VSnO4 (I41md)

VSnO4 was built from NbO2 (P42/mnm) by replacing Nb by V, then replacing 50% of the V by Sn in an ordered pattern.

PBE: plane-wave DFT (VASP), gave the structure
CHGNet 0.3.0: machine-learned potential, relaxed for itself
r2SCAN: meta-GGA DFT (VASP), at the PBE geometry

Computing times, on virtual CPUs of a shared server
Method | k-points | One run
PBE (VASP) | 7×7×7 | 2.6 min on 6 CPUs
r2SCAN (VASP) | 7×7×7 | 2.9 min on 12 CPUs
CHGNet 0.3.0 | n/a | under 1 s on 1 CPU
One run is the wall time to compute the 12-atom cell from scratch, at fixed geometry with those k-points, plus any analysis of its bands, orbitals and charges, which differs between methods.

In r2SCAN, the valence edge lies off the points of symmetry and was only roughly located, which at times puts the hole mass 10% or more off. Bulk VSnO4 was computed with parallel spins. At its relaxed geometry under PBE, one antiparallel start ends about 25 meV per magnetic atom higher, and no other order was tried.

data_VSnO4
_symmetry_space_group_name_H-M 'I41md'
_symmetry_Int_Tables_number 109
_cell_length_a 6.616
_cell_length_b 6.616
_cell_length_c 6.22
_cell_angle_alpha 90
_cell_angle_beta 90
_cell_angle_gamma 90
loop_
_atom_site_label
_atom_site_fract_x
_atom_site_fract_y
_atom_site_fract_z
O1 0.3012 0 0.7337
O2 0.3092 0 0.2653
V1 0 0 0.7518
Sn1 0 0 0.2503

V has 6 O at 1.94 to 2.00 Å; Sn has 6 O at 2.05 to 2.12 Å.

At 0 K, CHGNet 0.3.0 finds it unstable, with imaginary vibration at the zone centre (down to 145i cm⁻¹). Its PBE energy of mixing from VO2 and SnO2 in the P42/mnm structure is +69 meV/atom.

Band gap (eV): PBE gives 0.00, r2SCAN gives 0.39
Formation energy (eV/atom): PBE gives −1.937
Spin moment per atom (μB): PBE gives 0.17, r2SCAN gives 0.17
Volume per atom (Å³): PBE gives 11.34, CHGNet 0.3.0 gives 11.52
Harmonic-mean hole mass (m_e): r2SCAN gives 3.10

It has no band gap in PBE.